Crystal record: Co11PbSi4 (Pm-3m)

Co11PbSi4 was modelled from Fe11Si5 (Pm-3m) by replacing Fe by Co, then replacing 20% of the Si by Pb in an ordered pattern.

Method
Structure relaxed by PBEsol in the program VASP. Relaxed separately: r2SCAN (our DFT code).

Computing times, on virtual CPUs of a shared AMD EPYC server
Method | k-points | One run
PBEsol (VASP) | 6×6×6 | not given
r2SCAN (our DFT code) | 6×6×6 | 95 s on 4 CPUs
PBEsol+DMFT (w2dynamics) | 6×6×6 | not given
One run is the wall time to compute the 16-atom cell from scratch, at fixed geometry with those k-points, plus any analysis of its bands, orbitals and charges, which differs between methods. DMFT's k-points and times are for primitive cells, which can have fewer atoms, and one run covers its bands and all the iterations of its loop.

The orbital moments come from the runs for the magnetic anisotropy, which add spin-orbit coupling to each method's collinear density on a finer k-mesh than the one listed (in the first method, 8×8×8), with the spins along a cube axis. The element is Co. Such a moment is a mean over its atoms, is positive along an atom's spin, and counts only what lies near the atom, in a way that differs between programs. In tests, PBEsol's were about right for Ni, but 25 to 40% below the measured ones for Fe and Co. The spins were started parallel, and another order may lie lower.

Properties
Formation energy (eV/atom): PBEsol gives −0.091
Spin moment per atom (μB): PBEsol gives 0.75, r2SCAN gives 0.97
Volume per atom (Å³): PBEsol gives 11.19
Orbital moment of the most magnetic element (μB): PBEsol gives 0.066

It has no band gap in PBEsol, and the states at the Fermi level are mainly Co d. Dynamical mean-field theory (PBEsol+DMFT in w2dynamics; U = 7.3 eV and J = 0.88 eV on Co d) describes the paramagnet at 600 K. Such results depend on U and J. The paramagnet is a bad metal, in which d electrons of Co scatter too strongly to form quasiparticles, so it has no mass enhancement. It has unscreened d moments of up to 1.6 μB.

Stability
At 0 K, LDA in our DFT code finds it unstable against strain.

Structure
The crystal is cubic (Pm-3m). Its primitive cell in fractional coordinates:
a, b, c = 5.635, 5.635, 5.635 Å; α, β, γ = 90°, 90°, 90°
Pb 0 0 0
Si 0.5 0.5 0.5
Si 0.5 0 0
Si 0 0.5 0
Si 0 0 0.5
Co 0 0.5 0.5
Co 0.5 0 0.5
Co 0.5 0.5 0
Co 0.2611 0.2611 0.2611
Co 0.7389 0.7389 0.7389
Co 0.7389 0.2611 0.2611
Co 0.2611 0.7389 0.7389
Co 0.7389 0.7389 0.2611
Co 0.2611 0.2611 0.7389
Co 0.2611 0.7389 0.2611
Co 0.7389 0.2611 0.7389